Relaxed structures from a DFT study of interstitial B in InP (F-43m)

They can include metastable forms and reference structures, such as a clean host or a free molecule. Learned potentials proposed many of the starting structures, and made any amorphous part.

A periodic cell (BIn27P27, charge +3), relaxed in r2SCAN+rVV10:
55
Lattice="-8.8286 0 8.8286 0 8.8286 8.8286 -8.8286 8.8286 0" pbc="T T T"
In -2.87 2.915 0.048
In -5.964 5.971 0.013
In -0.106 0.104 0.114
In -2.834 0.129 2.828
In -8.772 5.864 2.93
In -5.888 8.771 2.936
In -5.898 2.974 2.967
In -2.974 5.919 2.977
P -4.407 4.41 4.414
P -7.345 7.325 4.417
P -10.272 10.317 4.463
In -8.767 2.913 5.882
In -2.959 2.969 5.897
In -11.465 5.878 5.886
In -5.876 5.866 5.882
In -8.807 8.78 5.871
In -2.93 8.771 5.894
In -5.916 11.436 5.917
In -5.964 0.013 5.967
In -0.007 5.969 5.967
P -7.339 4.392 7.348
P -13.217 10.263 7.329
P -10.261 13.221 7.335
P -4.405 7.322 7.352
P -10.265 7.401 7.418
P -7.428 10.214 7.433
In -5.871 2.91 8.769
In -8.784 5.879 8.786
In -2.92 5.86 8.775
In -5.867 8.778 8.804
In -11.783 8.857 8.863
In -8.856 11.775 8.861
P -13.189 13.17 10.222
P -10.3 4.497 10.301
P -13.236 7.341 10.281
P -7.414 7.405 10.269
P -16.14 10.325 10.337
P -10.319 10.31 10.324
P -4.469 10.32 10.275
P -7.333 13.223 10.27
P -10.331 16.128 10.338
In -5.877 5.88 11.457
In -8.869 2.92 11.696
In -8.861 8.859 11.79
In -11.789 11.765 11.797
P -10.276 7.34 13.242
P -13.209 10.21 13.217
P -7.327 10.267 13.226
P -10.218 13.173 13.201
P -13.425 15.856 13.43
P -15.857 13.415 13.474
B -14.273 14.309 14.245
P -13.491 13.435 15.844
P -10.332 10.326 16.15
P -16.295 16.297 16.301

A periodic cell (BIn27P27, charge +1), relaxed in r2SCAN+rVV10:
55
Lattice="-8.8286 0 8.8286 0 8.8286 8.8286 -8.8286 8.8286 0" pbc="T T T"
In -5.781 5.793 0.031
In -2.813 2.816 0.132
In -5.874 2.973 2.92
In -8.826 5.902 2.944
In -2.967 5.882 2.924
In -5.898 8.839 2.943
P -4.422 4.424 4.417
P -7.358 7.363 4.415
P -10.307 10.288 4.409
In -5.871 0.225 5.904
In -2.959 2.939 5.856
In -8.855 2.974 5.894
In -5.89 5.906 5.883
In -0.27 5.875 5.916
In -8.829 8.84 5.876
In -11.738 5.797 5.988
In -5.809 11.778 5.967
P -7.361 4.425 7.348
P -10.305 7.372 7.35
P -7.368 10.319 7.343
P -4.422 7.371 7.354
P -13.194 10.336 7.413
P -10.367 13.18 7.41
In -5.925 2.941 8.815
In -8.85 5.884 8.806
In -2.957 5.913 8.822
In -5.875 8.877 8.804
In -8.814 11.767 8.846
In -11.75 8.82 8.854
P -7.387 7.399 10.242
P -13.2 13.181 10.239
P -13.252 7.37 10.298
P -16.196 10.287 10.296
P -10.284 10.293 10.32
P -7.362 13.257 10.294
P -10.302 16.178 10.305
P -10.245 4.423 10.356
P -4.407 10.247 10.363
In -5.866 5.873 11.511
In -8.816 8.825 11.791
In -17.592 11.797 11.843
In -11.761 11.767 11.787
In -11.812 17.556 11.853
P -10.364 7.399 13.218
P -13.263 10.32 13.235
P -7.384 10.358 13.218
P -10.309 13.258 13.235
P -15.995 13.519 13.444
P -13.524 15.923 13.474
B -15.091 15.051 14.354
In -11.802 8.877 14.728
P -15.966 15.929 15.918
P -10.24 10.248 16.191
P -13.111 13.111 16.315
In -17.591 17.561 17.624

A periodic cell (BIn27P27, charge -1), relaxed in r2SCAN+rVV10:
55
Lattice="-8.8286 0 8.8286 0 8.8286 8.8286 -8.8286 8.8286 0" pbc="T T T"
In -0.284 2.633 2.888
In -8.849 5.936 2.922
In -2.999 5.915 2.947
P -4.411 4.386 4.417
P -7.335 7.386 4.365
P -10.343 10.136 4.578
In -5.88 5.914 5.83
In -2.928 8.821 5.903
In -11.751 11.797 5.905
In -11.642 5.859 6.015
In -8.794 8.664 6.01
P -7.294 4.322 7.231
P -13.075 10.133 7.314
P -7.36 10.301 7.347
P -4.413 7.337 7.355
P -10.282 13.267 7.376
P -10.066 7.108 7.592
In -5.935 2.629 8.549
In -14.736 5.936 8.809
In -5.882 8.837 8.802
In -8.825 11.769 8.832
In -3.013 11.773 8.765
In -11.646 8.662 8.866
In -11.779 14.707 8.873
In -17.469 9.183 9.019
In -8.474 5.467 9.177
P -10.244 16.277 10.241
P -13.294 7.386 10.324
P -10.308 10.301 10.298
P -4.421 10.284 10.306
P -13.424 13.155 10.311
P -7.363 13.257 10.296
P -10.424 4.329 10.356
P -7.3 7.395 10.358
B -16.074 10.562 10.416
P -15.603 12.384 10.883
In -14.861 9.029 11.627
In -8.855 8.837 11.777
In -11.849 11.756 11.756
In -5.9 11.775 11.758
In -11.767 17.637 11.76
In -14.592 14.916 11.898
P -16.18 13.157 13.063
P -10.304 7.338 13.245
P -13.246 10.242 13.24
P -7.35 10.282 13.237
P -10.337 13.255 13.178
P -13.098 16.21 13.386
In -14.731 11.757 14.635
In -8.892 11.77 14.645
In -17.617 14.708 14.707
In -14.724 17.636 14.72
P -13.31 13.256 16.147
P -10.297 10.312 16.19
P -16.245 16.278 16.242

A periodic cell (BIn27P27, charge -3), relaxed in r2SCAN+rVV10:
55
Lattice="-8.8286 0 8.8286 0 8.8286 8.8286 -8.8286 8.8286 0" pbc="T T T"
In -8.835 5.928 2.937
In -3.017 5.911 2.929
In -9.079 11.401 3.193
P -7.376 7.509 4.301
P -4.42 4.373 4.389
P -10.559 10.034 4.673
In -5.817 6.088 5.63
In -8.768 2.944 5.83
In -5.944 11.74 5.909
In -8.894 8.632 6.019
In -11.859 11.75 5.963
In -8.825 14.748 5.966
P -7.206 4.553 6.993
P -4.339 7.407 7.275
P -13.227 10.117 7.353
P -7.371 10.18 7.391
P -10.284 13.203 7.358
P -10.199 7.037 7.55
In -5.408 3.337 8.365
In -2.681 6.106 8.749
In -14.734 5.924 8.841
In -11.71 8.667 8.841
In -5.913 8.675 8.847
In -8.821 11.716 8.83
In -2.982 11.735 8.877
In -8.628 5.315 9.028
In -17.455 9.186 9.052
P -7.096 3.353 10.088
P -12.882 13.422 10.149
P -7.361 7.17 10.308
P -10.268 10.206 10.299
P -4.456 10.178 10.309
P -7.371 13.22 10.308
P -10.183 16.355 10.309
P -13.339 7.431 10.366
P -10.446 4.265 10.509
B -16.464 10.474 10.587
In -14.941 9.165 11.57
In -14.896 14.175 11.605
In -8.805 8.692 11.745
In -11.731 11.785 11.698
In -5.897 11.715 11.756
In -11.908 17.465 11.832
P -7.353 10.201 13.211
P -13.27 10.362 13.174
P -10.281 13.237 13.219
P -13.416 15.878 13.168
P -10.337 7.343 13.275
P -16.403 13.113 13.387
In -11.743 8.978 14.672
In -11.789 14.678 14.748
In -14.726 17.503 14.665
P -10.243 10.357 16.206
P -13.296 13.195 16.232
P -16.258 16.266 16.285

A periodic cell (BIn27P27, charge -2, atomic moments summing to 0.5 μB), relaxed in r2SCAN+rVV10:
55
Lattice="-8.8286 0 8.8286 0 8.8286 8.8286 -8.8286 8.8286 0" pbc="T T T"
In -3.008 5.919 2.926
In -8.834 5.902 2.952
In -9.099 11.42 3.173
P -7.374 7.469 4.33
P -4.419 4.389 4.397
P -10.543 10.048 4.662
In -5.83 6.056 5.698
In -8.775 2.924 5.86
In -3.003 2.939 5.941
In -5.937 11.75 5.882
In -8.815 14.744 5.934
In -8.881 8.655 6.008
P -7.214 4.505 7.087
P -4.353 7.404 7.297
P -13.18 10.108 7.316
P -7.373 10.213 7.372
P -10.282 13.218 7.356
P -10.211 7.074 7.517
In -5.376 3.252 8.385
In -14.731 5.919 8.835
In -2.73 6.077 8.766
In -11.701 8.68 8.848
In -5.899 8.735 8.834
In -8.818 11.732 8.828
In -2.972 11.747 8.865
In -8.664 5.444 9.004
In -17.505 9.104 9.043
P -7.11 3.228 10.061
P -12.936 13.384 10.184
P -7.353 7.227 10.298
P -13.331 7.425 10.348
P -10.27 10.226 10.294
P -4.441 10.208 10.316
P -7.366 13.226 10.307
P -10.209 16.305 10.327
P -10.409 4.288 10.477
B -16.506 10.402 10.584
In -14.949 9.099 11.58
In -14.861 14.313 11.626
In -11.736 11.764 11.727
In -8.812 8.727 11.753
In -5.892 11.732 11.76
In -11.898 17.492 11.826
P -7.347 10.22 13.216
P -13.286 10.335 13.17
P -10.278 13.216 13.24
P -13.387 15.923 13.186
P -10.331 7.351 13.265
P -16.375 13.119 13.313
In -11.754 8.954 14.674
In -11.785 14.669 14.744
In -14.733 17.524 14.667
P -10.256 10.335 16.215
P -13.295 13.198 16.219
P -16.249 16.255 16.271

A periodic cell (BIn27P27, atomic moments summing to 0.5 μB), relaxed in r2SCAN+rVV10:
55
Lattice="-8.8286 0 8.8286 0 8.8286 8.8286 -8.8286 8.8286 0" pbc="T T T"
In -2.856 2.85 0.093
In -5.874 2.966 2.91
In -8.829 5.892 2.943
In -2.975 5.878 2.906
P -4.419 4.415 4.418
P -7.357 7.36 4.418
P -10.298 10.299 4.402
In -5.853 0.263 5.927
In -2.937 2.948 5.868
In -8.864 2.967 5.9
In -5.889 5.9 5.886
In -0.26 5.856 5.921
In -8.84 8.838 5.882
In -2.961 8.859 5.907
In -5.837 11.774 5.94
P -10.32 7.355 7.337
P -7.356 4.415 7.356
P -4.405 7.348 7.368
P -7.356 10.294 7.35
P -13.162 10.357 7.441
P -10.344 13.164 7.442
In -5.905 2.949 8.839
In -8.869 5.877 8.8
In -5.866 8.858 8.814
In -11.755 14.733 8.849
In -11.732 8.807 8.87
In -8.799 11.727 8.872
P -7.375 7.364 10.232
P -10.258 4.408 10.347
P -13.265 7.356 10.282
P -16.198 10.302 10.308
P -13.16 13.164 10.262
P -7.36 13.254 10.294
P -10.288 16.204 10.317
P -10.246 10.244 10.356
P -4.399 10.245 10.358
In -5.854 5.853 11.521
In -14.719 8.837 11.765
In -8.765 8.762 11.834
In -11.728 11.726 11.804
In -17.559 11.848 11.877
In -11.831 17.543 11.885
P -10.371 7.367 13.225
P -13.253 10.296 13.247
P -7.377 10.366 13.226
P -10.307 13.255 13.243
P -15.981 13.523 13.455
P -13.564 15.976 13.451
B -15.228 15.209 14.214
In -11.797 14.667 14.751
P -15.992 15.982 15.876
P -10.248 10.248 16.205
P -13.152 13.145 16.28
In -14.681 14.668 17.633
In -17.556 17.552 17.609

A periodic cell (BIn27P27, charge +2, atomic moments summing to 0.5 μB), relaxed in r2SCAN+rVV10:
55
Lattice="-8.8286 0 8.8286 0 8.8286 8.8286 -8.8286 8.8286 0" pbc="T T T"
In -5.783 5.795 0.035
In -8.822 8.815 0.027
In -2.818 2.814 0.128
In -5.883 2.978 2.927
In -2.978 5.878 2.932
In -8.81 5.884 2.964
In -11.753 8.812 2.958
In -5.877 8.817 2.967
In -8.812 11.766 2.965
P -4.423 4.415 4.418
P -7.351 7.353 4.424
P -10.29 10.287 4.452
In -5.883 0.258 5.894
In -2.966 2.95 5.871
In -8.85 2.979 5.889
In -5.887 5.891 5.887
In -0.281 5.879 5.906
In -8.809 8.816 5.899
In -2.98 8.851 5.892
In -11.741 5.796 5.99
In -5.797 11.759 5.982
P -7.359 4.416 7.35
P -10.309 7.365 7.356
P -4.421 7.357 7.354
P -13.19 10.324 7.415
P -7.362 10.315 7.352
P -10.351 13.178 7.411
In -5.907 2.95 8.807
In -8.843 5.879 8.797
In -2.963 5.897 8.813
In -5.882 8.85 8.796
In -11.744 8.815 8.861
In -8.811 11.759 8.851
P -7.397 7.393 10.242
P -10.253 4.43 10.35
P -13.248 7.365 10.297
P -16.153 10.289 10.315
P -10.289 10.297 10.316
P -13.196 13.177 10.251
P -7.362 13.255 10.29
P -10.295 16.146 10.31
P -4.431 10.247 10.352
In -5.87 5.875 11.498
In -8.827 8.825 11.776
In -11.755 11.76 11.792
P -10.363 7.396 13.205
P -13.254 10.318 13.242
P -7.401 10.358 13.202
P -10.315 13.256 13.239
P -15.975 13.525 13.462
P -13.524 15.948 13.456
B -15.104 15.105 14.33
P -15.978 15.948 15.908
P -10.251 10.247 16.171
P -13.111 13.113 16.321

A periodic cell (BIn27P27, charge +1), relaxed in r2SCAN+rVV10:
55
Lattice="-8.8286 0 8.8286 0 8.8286 8.8286 -8.8286 8.8286 0" pbc="T T T"
In -2.856 0.14 2.815
In -9.033 5.986 3.136
In -5.876 2.752 3.165
P -4.412 4.454 4.338
P -7.303 7.387 4.345
P -10.211 10.397 4.324
In -2.861 3.038 5.79
In -5.852 5.926 5.847
In -11.725 6.032 5.845
In -8.706 8.968 5.797
In -8.825 2.922 5.923
In -14.566 8.783 5.896
P -7.318 4.442 7.293
P -4.398 7.392 7.334
P -10.168 7.459 7.252
P -13.153 10.381 7.268
P -10.234 13.284 7.344
P -7.308 10.433 7.37
B -14.321 6.133 8.433
In -5.804 3.007 8.742
In -8.757 5.964 8.743
In -11.802 8.77 8.682
In -11.774 3.104 8.756
In -2.911 5.93 8.79
In -17.473 8.784 8.783
In -5.856 8.89 8.793
In -9.102 11.553 8.81
In -6.75 13.618 9.608
P -13.39 7.182 9.886
P -10.223 4.487 10.21
P -16.104 10.363 10.209
P -4.419 10.428 10.238
P -10.232 16.222 10.235
P -7.313 7.412 10.255
P -10.473 10.105 10.346
P -13.183 13.271 10.258
P -8.187 12.517 11.111
In -11.808 5.906 11.598
In -14.693 8.782 11.582
In -8.747 3.027 11.68
In -5.799 5.968 11.697
In -8.835 8.769 11.78
In -11.826 11.752 11.774
P -13.128 16.284 13.111
P -10.309 7.284 13.242
P -13.296 10.273 13.232
P -16.102 13.315 13.155
P -10.404 13.183 13.346
P -7.387 10.12 13.394
In -11.746 8.849 14.674
In -14.658 11.939 14.716
In -17.494 14.735 14.735
P -10.291 10.274 16.218
P -13.284 13.632 16.222
P -15.781 16.02 16.309

A periodic cell (BIn27P27, atomic moments summing to 0.5 μB), relaxed in r2SCAN+rVV10:
55
Lattice="-8.8286 0 8.8286 0 8.8286 8.8286 -8.8286 8.8286 0" pbc="T T T"
In -5.883 2.944 2.946
In -5.942 8.722 2.887
In -2.949 5.902 2.967
In -0.199 3.128 3.091
P -4.4 4.398 4.428
P -7.373 7.319 4.445
P -10.309 10.259 4.44
In -5.858 5.9 5.882
In -8.808 8.813 5.915
In -5.895 11.738 5.854
In -11.758 11.767 5.902
In -8.835 14.808 6
P -7.388 4.436 7.298
P -10.296 7.333 7.363
P -4.386 7.36 7.357
P -13.219 10.261 7.352
P -7.345 10.285 7.375
P -10.28 13.236 7.375
In -5.735 3.129 8.641
In -8.813 5.88 8.844
In -11.742 8.814 8.849
In -5.875 8.804 8.836
In -2.96 11.743 8.797
In -8.81 11.767 8.846
In -11.653 14.81 8.819
In -17.537 8.94 8.951
P -10.363 4.438 10.265
P -13.215 7.319 10.282
P -7.343 7.329 10.315
B -16.157 10.008 10.334
P -10.28 10.285 10.312
P -4.419 10.291 10.304
P -7.348 13.248 10.31
P -13.12 13.327 10.264
P -10.233 16.244 10.319
P -15.496 11.525 10.997
In -8.821 8.805 11.784
In -2.959 8.813 11.765
In -11.797 11.74 11.764
In -14.715 14.654 11.77
In -8.843 14.701 11.786
P -13.278 10.238 13.204
P -7.351 10.291 13.24
P -10.321 13.214 13.235
P -13.245 16.159 13.241
P -10.3 7.359 13.27
P -16.224 13.322 13.36
In -5.891 8.813 14.702
In -11.772 8.868 14.712
In -8.857 11.741 14.701
In -11.771 14.7 14.716
P -10.267 10.269 16.221
P -13.255 13.214 16.161
P -16.169 16.244 16.252
In -14.703 14.7 17.641

A periodic cell (BIn27P27, atomic moments summing to 0.5 μB), relaxed in r2SCAN+rVV10:
55
Lattice="-8.8286 0 8.8286 0 8.8286 8.8286 -8.8286 8.8286 0" pbc="T T T"
In -2.703 0.224 2.806
In -5.924 2.949 3.001
In -0.055 2.963 2.971
In -2.994 5.911 2.983
In -5.953 8.843 2.973
P -7.411 7.355 4.444
P -4.465 4.436 4.456
P -10.308 10.375 4.525
In -8.801 2.883 5.926
In -5.948 5.896 5.932
In -8.856 8.829 5.929
In -2.999 8.842 5.922
In -5.947 11.752 5.923
In -3.037 2.974 5.962
In -11.684 5.807 5.995
In -0.108 5.884 5.968
P -7.398 4.407 7.404
P -10.345 7.393 7.419
P -4.46 7.356 7.399
P -13.333 10.281 7.377
P -7.405 10.298 7.427
P -10.4 13.248 7.451
In -8.81 0.033 8.785
In -2.999 11.813 8.833
In -8.874 5.89 8.86
In -3.039 5.905 8.933
In -5.92 8.82 8.876
In -11.85 8.862 8.872
In -14.739 11.778 8.881
In -8.892 11.78 8.878
In -5.953 14.731 8.875
P -10.233 16.207 10.229
P -10.359 4.427 10.333
P -13.304 7.365 10.34
P -7.433 7.378 10.329
P -16.244 10.315 10.332
P -10.373 10.315 10.348
P -4.45 10.324 10.322
P -7.395 13.227 10.344
P -13.372 13.275 10.392
In -8.891 8.859 11.813
In -11.846 11.811 11.808
In -8.884 14.71 11.804
In -6.1 5.89 11.897
P -12.283 15.604 12.507
P -10.352 7.367 13.288
P -13.299 10.303 13.273
P -7.356 10.256 13.283
P -10.259 13.152 13.299
P -16.318 13.196 13.35
B -13.731 16.125 13.409
In -14.748 17.569 14.736
P -10.352 10.314 16.213
P -13.317 13.268 16.195
P -16.241 16.17 16.21

A periodic cell (BIn27P27, charge -1), relaxed in r2SCAN+rVV10:
55
Lattice="-8.8286 0 8.8286 0 8.8286 8.8286 -8.8286 8.8286 0" pbc="T T T"
In -8.149 8.105 0.679
B -6.723 6.683 2.1
In -5.9 3.044 2.935
In -0.077 2.995 2.927
In -3.063 5.901 2.93
P -7.226 7.21 4.004
P -10.298 10.274 4.399
P -4.358 4.351 4.475
In -5.903 5.904 5.769
In -8.747 8.726 5.759
In -11.778 5.903 5.896
In -5.917 11.78 5.886
In -11.715 11.708 5.952
P -7.391 4.471 7.297
P -10.329 7.415 7.345
P -4.473 7.379 7.305
P -7.422 10.32 7.335
P -13.276 10.28 7.364
P -10.297 13.268 7.373
In -5.919 3.003 8.756
In -8.873 5.913 8.796
In -3.023 5.896 8.778
In -5.925 8.862 8.792
In -2.787 11.602 8.831
In -11.915 8.735 8.912
In -8.753 11.909 8.917
P -10.34 10.323 10.242
P -10.36 4.465 10.281
P -7.392 7.376 10.277
P -4.471 10.332 10.285
P -16.192 10.412 10.299
P -13.279 13.241 10.29
P -10.44 16.138 10.344
P -13.658 7.207 10.441
P -7.229 13.618 10.445
In -5.926 5.904 11.745
In -8.88 8.865 11.738
In -11.789 11.784 11.749
In -3.018 8.874 11.768
In -14.624 9.202 11.869
In -9.195 14.607 11.905
P -10.359 7.377 13.191
P -7.388 10.338 13.189
P -16.203 13.237 13.222
P -13.264 16.17 13.23
P -13.089 10.367 13.408
P -10.377 13.069 13.418
In -8.891 5.893 14.645
In -5.901 8.877 14.639
In -11.617 8.852 14.875
In -8.842 11.608 14.872
P -16.141 16.13 16.045
P -13.074 13.063 16.127
P -10.012 10.018 16.481
In -14.6 14.594 17.304

A periodic cell (BIn27P27, charge -2, atomic moments summing to 0.5 μB), relaxed in r2SCAN+rVV10:
55
Lattice="-8.8286 0 8.8286 0 8.8286 8.8286 -8.8286 8.8286 0" pbc="T T T"
B -9.203 7.741 1.969
In -5.77 2.939 2.929
In -2.923 5.864 2.948
In -8.778 11.676 2.922
In -11.799 8.807 3.1
P -8.144 8.162 3.423
In -8.184 5.574 3.563
P -4.422 4.486 4.438
P -10.283 10.319 4.492
In -6.22 6.102 5.641
In -2.921 3.041 5.85
In -5.885 0.048 5.91
In -8.76 8.67 5.877
In -2.946 8.793 5.89
In -5.869 11.728 5.87
In -8.846 2.839 6.029
P -7.373 4.451 7.328
P -4.476 7.291 7.255
P -13.187 10.348 7.323
P -7.357 10.26 7.335
P -10.296 7.302 7.388
P -10.269 13.311 7.371
In -5.786 3.108 8.706
In -2.929 6.015 8.813
In -5.848 8.793 8.786
In -11.743 8.861 8.799
In -2.883 11.678 8.848
In -8.798 11.806 8.805
In -8.815 5.83 8.867
In -17.449 8.736 8.89
P -16.056 10.51 10.109
P -10.285 4.356 10.333
P -7.336 7.347 10.302
P -13.195 7.353 10.269
P -4.363 10.204 10.32
P -10.266 10.318 10.285
P -7.275 13.206 10.287
P -13.2 13.27 10.278
P -10.72 15.528 10.989
In -14.668 8.97 11.582
In -8.78 8.862 11.767
In -11.727 11.825 11.761
In -14.68 14.7 11.77
P -10.26 7.363 13.216
P -13.207 10.281 13.208
P -16.162 13.199 13.221
P -7.328 10.34 13.25
P -13.3 16.159 13.349
P -10.253 13.15 13.367
In -17.614 14.71 14.677
In -11.77 14.663 14.733
P -16.104 16.147 16.135
P -13.201 13.145 16.204
P -10.253 10.118 16.283
In -14.664 14.68 17.637

A periodic cell (BIn64P64, charge -1), relaxed in r2SCAN+rVV10:
129
Lattice="-11.7714 0 11.7714 0 11.7714 11.7714 -11.7714 11.7714 0" pbc="T T T"
In -5.882 5.875 0.018
In -0.2 2.82 2.887
In -5.868 2.917 2.961
In -8.815 5.882 2.957
In -2.945 5.872 2.98
In -11.76 8.847 2.957
In -5.865 8.81 2.963
P -4.396 4.378 4.446
P -7.332 7.33 4.439
P -10.256 10.261 4.436
P -13.27 13.149 4.484
In -8.81 2.917 5.903
In -11.753 5.875 5.89
In -5.861 5.866 5.909
In -14.688 8.793 5.907
In -8.808 8.81 5.906
In -2.92 8.813 5.911
In -17.637 11.74 5.906
In -11.715 11.706 5.916
In -5.894 11.769 5.877
In -14.7 14.688 5.929
In -8.816 14.684 5.869
In -11.753 17.632 5.948
P -7.325 4.378 7.375
P -10.277 7.329 7.372
P -4.39 7.335 7.381
P -13.216 10.254 7.387
P -7.327 10.275 7.375
P -16.156 13.194 7.386
P -10.275 13.213 7.378
P -13.231 16.159 7.403
In -14.693 5.861 8.85
In -8.791 5.871 8.826
In -8.811 11.737 8.841
In -17.613 14.688 8.842
In -5.884 14.686 8.822
In -8.815 17.636 8.841
In -17.635 8.792 8.854
In -11.753 8.773 8.863
In -5.86 8.813 8.852
In -14.68 11.724 8.862
In -2.912 11.765 8.859
In -11.746 14.678 8.851
In -14.682 17.65 8.861
In -11.733 20.644 8.913
P -10.312 4.393 10.224
P -13.198 7.285 10.345
P -7.319 7.324 10.318
P -16.154 10.254 10.326
P -10.279 10.262 10.317
P -4.383 10.28 10.323
P -19.058 13.149 10.274
P -13.213 13.205 10.329
P -7.342 13.212 10.315
P -16.14 16.159 10.312
P -10.281 16.159 10.322
P -13.211 19.122 10.332
In -8.882 2.82 11.574
In -2.977 14.688 11.734
In -11.71 5.784 11.831
In -20.586 8.848 11.782
In -14.679 8.773 11.789
In -8.803 8.793 11.781
In -17.625 11.705 11.827
In -11.746 11.73 11.796
In -5.869 11.742 11.787
In -14.691 14.678 11.797
In -8.807 14.689 11.79
In -17.595 17.63 11.791
In -11.744 17.643 11.797
In -14.629 20.644 11.809
In -23.337 12.084 11.98
P -13.319 4.395 13.229
P -19.104 16.14 13.217
P -16.128 19.14 13.245
P -13.133 22.152 13.228
P -16.17 7.33 13.265
P -10.287 7.338 13.256
P -19.106 10.261 13.286
P -13.225 10.262 13.264
P -7.337 10.262 13.261
P -16.163 13.213 13.267
P -10.277 13.212 13.265
P -4.4 13.212 13.261
P -13.219 16.159 13.261
P -7.342 16.163 13.267
P -10.283 19.127 13.26
B -21.919 13.283 13.398
P -21.32 14.999 13.997
In -20.706 11.794 14.608
In -11.762 8.794 14.739
In -14.701 11.737 14.732
In -8.809 11.738 14.733
In -17.672 14.684 14.726
In -11.753 14.689 14.735
In -14.701 17.636 14.728
In -20.58 17.679 14.737
In -17.627 20.568 14.731
In -14.704 23.478 14.716
P -13.226 7.324 16.223
P -16.167 10.275 16.215
P -10.28 10.263 16.206
P -19.146 13.184 16.167
P -13.227 13.212 16.201
P -7.337 13.211 16.206
P -22.1 16.14 16.211
P -16.176 16.157 16.185
P -10.276 16.163 16.201
P -19.09 19.113 16.223
P -13.223 19.111 16.185
P -16.17 22.032 16.209
In -11.755 11.742 17.673
In -14.719 14.685 17.659
In -17.634 17.613 17.68
In -20.582 20.568 17.686
P -16.173 13.211 19.141
P -10.281 13.211 19.143
P -19.129 16.157 19.137
P -13.251 16.175 19.107
P -16.167 19.098 19.147
P -19.105 22.032 19.145
P -13.22 10.28 19.159
P -22.069 19.14 19.186
In -11.808 14.686 20.567
In -20.598 23.479 20.611
P -13.215 13.226 22.1
P -16.209 16.176 22.062
P -19.13 19.112 22.091
P -22.087 22.153 22.182

A periodic cell (BIn64P64, atomic moments summing to 0.5 μB), relaxed in r2SCAN+rVV10:
129
Lattice="-11.7714 0 11.7714 0 11.7714 11.7714 -11.7714 11.7714 0" pbc="T T T"
In -2.945 2.943 0.002
In -5.885 2.943 2.947
In -0.004 2.942 2.948
In -8.802 5.881 2.944
In -2.947 5.885 2.946
In -8.846 11.762 2.949
In -2.945 0.005 2.952
In -11.806 8.844 2.976
In -5.885 8.825 2.95
P -4.415 4.413 4.422
P -7.352 7.358 4.43
P -10.311 10.298 4.433
P -13.241 13.241 4.424
In -8.817 2.942 5.891
In -11.798 5.912 5.894
In -5.877 5.889 5.899
In -8.833 8.828 5.898
In -2.945 8.818 5.893
In -17.644 11.773 5.891
In -11.775 11.774 5.908
In -5.895 11.766 5.895
In -14.718 14.711 5.894
In -8.853 14.707 5.906
P -7.358 4.414 7.359
P -10.307 7.357 7.367
P -4.403 7.351 7.38
P -13.25 10.29 7.357
P -7.36 10.293 7.371
P -16.181 13.235 7.367
P -10.321 13.245 7.39
P -13.234 16.179 7.358
In -11.775 2.946 8.828
In -5.893 2.935 8.822
In -14.72 5.888 8.831
In -8.835 5.882 8.83
In -17.646 8.838 8.825
In -11.776 8.836 8.836
In -5.886 8.825 8.838
In -14.702 11.767 8.839
In -8.834 11.768 8.837
In -2.933 11.762 8.828
In -5.877 14.703 8.828
In -14.699 17.637 8.835
In -11.798 14.716 8.876
P -10.164 16.208 10.165
P -10.305 4.41 10.304
P -13.247 7.357 10.304
P -7.373 7.36 10.299
P -16.19 10.299 10.301
P -10.314 10.308 10.312
P -4.395 10.286 10.301
P -19.14 13.238 10.295
P -7.346 13.232 10.301
P -13.315 13.264 10.34
P -16.219 16.2 10.288
P -13.231 19.138 10.297
In -11.483 17.864 11.603
In -11.769 0.004 11.77
In -11.775 5.887 11.774
In -5.897 5.902 11.775
In -14.723 8.829 11.773
In -8.839 8.832 11.773
In -20.569 8.866 11.759
In -17.692 11.742 11.759
In -11.789 11.799 11.774
In -5.869 11.763 11.767
In -20.6 14.715 11.776
In -14.885 14.701 11.849
In -8.827 14.711 11.766
In -14.709 20.593 11.795
P -12.242 15.599 12.501
P -13.245 4.412 13.246
P -16.191 7.354 13.245
P -10.301 7.354 13.249
P -13.243 10.294 13.24
P -7.307 10.254 13.227
P -22.074 13.242 13.246
P -4.414 13.242 13.247
P -19.128 16.182 13.246
P -7.354 16.181 13.238
P -13.242 22.081 13.247
P -19.131 10.297 13.259
P -10.201 13.144 13.262
P -16.282 13.168 13.293
P -16.176 19.112 13.252
P -10.239 19.21 13.297
B -13.713 16.122 13.361
In -11.774 8.827 14.715
In -14.727 11.745 14.707
In -8.746 11.697 14.719
In -14.738 17.572 14.698
In -20.597 17.654 14.717
In -17.628 20.577 14.717
In -11.623 14.614 14.806
In -17.697 14.703 14.751
P -13.245 7.353 16.189
P -16.189 10.291 16.203
P -10.297 10.302 16.177
P -19.164 13.223 16.212
P -7.347 13.236 16.192
P -13.271 13.256 16.168
P -22.072 16.183 16.189
P -16.227 16.177 16.21
P -10.286 16.22 16.215
P -19.127 19.132 16.184
P -13.28 19.102 16.165
P -16.182 22.068 16.189
In -8.828 8.838 17.644
In -11.772 11.785 17.635
In -17.648 17.669 17.648
In -14.735 14.73 17.664
In -23.538 17.658 17.658
In -14.71 20.591 17.653
P -13.234 10.306 19.108
P -16.178 13.226 19.131
P -10.307 13.247 19.118
P -19.078 16.163 19.082
P -13.248 16.187 19.131
P -22.06 19.137 19.114
P -16.186 19.13 19.128
P -19.126 22.07 19.122
In -20.498 17.677 20.493
In -11.765 8.843 20.577
In -8.832 11.775 20.583
P -13.243 13.242 22.071
P -16.189 16.183 22.073
P -19.12 19.14 22.06
P -22.07 22.077 22.063
In -17.662 17.661 23.536
